Relaxed structures: SiO2

Shear strain was applied to SiO2 between [110] and [001]. The strain is the decrease of the right angle between them, in hundredths of a radian. Only the atoms relaxed in the strained cells.

SiO2 (P42/mnm), +0.75% shear strain between [110] and [001], relaxed in PBEsol (VASP):
{"group": "C2/m", "cell": {"a": 5.931, "b": 5.931, "c": 2.683, "beta": 90.43}, "sites": [["O", "4h", 0, 0.1941, 0.5], ["O", "4i", 0.1941, 0.5, 0.0006], ["Si", "2a", 0, 0, 0], ["Si", "2d", 0, 0.5, 0.5]]}

SiO2 (P42/mnm), +1.5% shear strain between [110] and [001], relaxed in PBEsol (VASP):
{"group": "C2/m", "cell": {"a": 5.931, "b": 5.931, "c": 2.683, "beta": 90.86}, "sites": [["O", "4h", 0, 0.1941, 0.5], ["O", "4i", 0.1941, 0.5, 0.0012], ["Si", "2a", 0, 0, 0], ["Si", "2d", 0, 0.5, 0.5]]}

SiO2 (P42/mnm), +2.25% shear strain between [110] and [001], relaxed in PBEsol (VASP):
{"group": "C2/m", "cell": {"a": 5.932, "b": 5.931, "c": 2.684, "beta": 91.29}, "sites": [["O", "4h", 0, 0.1941, 0.5], ["O", "4i", 0.1942, 0.5, 0.0018], ["Si", "2a", 0, 0, 0], ["Si", "2d", 0, 0.5, 0.5]]}
